Computed properties of Ni3Mn3Ga2 (Pmmm)

This crystal was derived from Ni3Cu3Ga2 (Pmmm) by replacing Cu by Zn, then replacing Zn by Mn.

PBEsol: plane-wave DFT, gave the structure
MACE-MPA-0: machine-learned potential, relaxed for itself
r2SCAN: meta-GGA DFT, relaxed for itself

Computing times, on virtual CPUs of a shared AMD EPYC server
Method | k-points | One run
PBEsol | 9×9×5 | 67 s on 1 CPU
r2SCAN | 9×9×5 | 65 s on 1 CPU
MACE-MPA-0 | n/a | under 1 s on 1 CPU
PBEsol+DMFT (w2dynamics) | 10×10×6 | not given
One run is the wall time to compute the 8-atom cell from scratch, at fixed geometry with those k-points, plus any analysis of its bands, orbitals and charges, which differs between methods. DMFT's k-points and times are for primitive cells, which can have fewer atoms, and one run covers its bands and all the iterations of its loop.

The formation energy's elemental references include antiferromagnetic fcc Mn. The density of states is a broadened average over interpolated bands, and can be 20% or more from the value at the Fermi level itself. Bulk Ni3Mn3Ga2 was computed with parallel spins. At its relaxed geometry under PBEsol, the lower of two antiparallel starts ends about 30 meV per magnetic atom lower, so the moment, gap and stability given are not the ground state's.

The crystal is orthorhombic (Pmmm). Its primitive cell in POSCAR format:
Ni3Mn3Ga2
1.0
3.7523 0 0
0 3.7375 0
0 0 6.7211
Ni Mn Ga
3 3 2
Direct
0 0 0
0 0 0.5
0.5 0.5 0
0.5 0.5 0.5
0 0.5 0.2492
0 0.5 0.7508
0.5 0 0.2461
0.5 0 0.7539

Property | PBEsol | MACE-MPA-0 | r2SCAN
Formation energy (eV/atom) | −0.153 | −0.201 | n/a
Spin moment per atom (μB) | 1.19 | n/a | 1.58
Volume per atom (Å³) | 11.78 | 12.65 | n/a
Bulk modulus (GPa) | 158 | 128 | n/a
Density of states at E_F (states/eV per atom) | 0.85 | n/a | 0.41
Shear modulus (GPa) | 65 | 63 | n/a
Debye temperature from elasticity (K) | 407 | 403 | n/a
Highest phonon at Γ (cm⁻¹) | 285 | 264 | n/a

It has no band gap in PBEsol, and the states at the Fermi level are mainly Mn d and Ni d. The hybrid HSE06 in a DFT program has no result, as it relaxes the parent to another structure. Dynamical mean-field theory (PBEsol+DMFT in w2dynamics; U = 6 eV and J = 0.76 eV on Mn d; U = 8.5 eV and J = 0.93 eV on Ni d) describes the paramagnet at 600 K. Such results depend on U and J. The paramagnet is a bad metal, in which d electrons of Mn scatter too strongly to form quasiparticles, so it has no mass enhancement. It has unscreened d moments of up to 3.2 μB.

At 0 K, PBEsol finds no imaginary vibration at the zone centre.